Relaxed structures: UNiC2

In UNiC2, every Ni atom was replaced by Cu or Au. Each began in the structure of UNiC2, and the atoms and the lattice relaxed within its symmetry.

UNiC2 (P4/nmm), spin-polarized, relaxed in PBEsol:
{"group": "P4/nmm", "origin": 2, "cell": {"a": 3.452, "c": 7.253}, "sites": [["C", "2c", 0.25, 0.25, 0.1627], ["C", "2c", 0.25, 0.25, 0.3629], ["Ni", "2a", 0.25, 0.75, 0], ["U", "2c", 0.25, 0.25, 0.6797]]}

UNiC2 (P4/nmm), spin-polarized, relaxed in r2SCAN (doubtful):
{"group": "P4/nmm", "origin": 2, "cell": {"a": 3.495, "c": 7.361}, "sites": [["C", "2c", 0.25, 0.25, 0.1636], ["C", "2c", 0.25, 0.25, 0.3602], ["Ni", "2a", 0.25, 0.75, 0], ["U", "2c", 0.25, 0.25, 0.6792]]}

UNiC2 (P4/nmm), spin-polarized, relaxed in HSE06 (doubtful):
{"group": "P4/nmm", "origin": 2, "cell": {"a": 3.537, "c": 7.334}, "sites": [["C", "2c", 0.25, 0.25, 0.1617], ["C", "2c", 0.25, 0.25, 0.3563], ["Ni", "2a", 0.25, 0.75, 0], ["U", "2c", 0.25, 0.25, 0.6766]]}

UCuC2 (P4/nmm), spin-polarized, relaxed in r2SCAN (doubtful):
{"group": "P4/nmm", "origin": 2, "cell": {"a": 3.517, "c": 7.479}, "sites": [["C", "2c", 0.25, 0.25, 0.1702], ["C", "2c", 0.25, 0.25, 0.3637], ["Cu", "2a", 0.25, 0.75, 0], ["U", "2c", 0.25, 0.25, 0.6741]]}

UCuC2 (P4/nmm), spin-polarized, relaxed in HSE06 (doubtful):
{"group": "P4/nmm", "origin": 2, "cell": {"a": 3.545, "c": 7.494}, "sites": [["C", "2c", 0.25, 0.25, 0.1701], ["C", "2c", 0.25, 0.25, 0.3606], ["Cu", "2a", 0.25, 0.75, 0], ["U", "2c", 0.25, 0.25, 0.6712]]}

UAuC2 (P4/nmm), spin-polarized, unstable to distortion according to a learned potential, relaxed in r2SCAN (doubtful):
{"group": "P4/nmm", "origin": 2, "cell": {"a": 3.688, "c": 9.304}, "sites": [["Au", "2a", 0.25, 0.75, 0], ["C", "2c", 0.25, 0.25, 0.2825], ["C", "2c", 0.25, 0.25, 0.4245], ["U", "2c", 0.25, 0.25, 0.6728]]}

UAuC2 (P4/nmm), spin-polarized, unstable to distortion according to a learned potential, relaxed in HSE06 (doubtful):
{"group": "P4/nmm", "origin": 2, "cell": {"a": 3.705, "c": 9.306}, "sites": [["Au", "2a", 0.25, 0.75, 0], ["C", "2c", 0.25, 0.25, 0.2881], ["C", "2c", 0.25, 0.25, 0.4296], ["U", "2c", 0.25, 0.25, 0.6754]]}
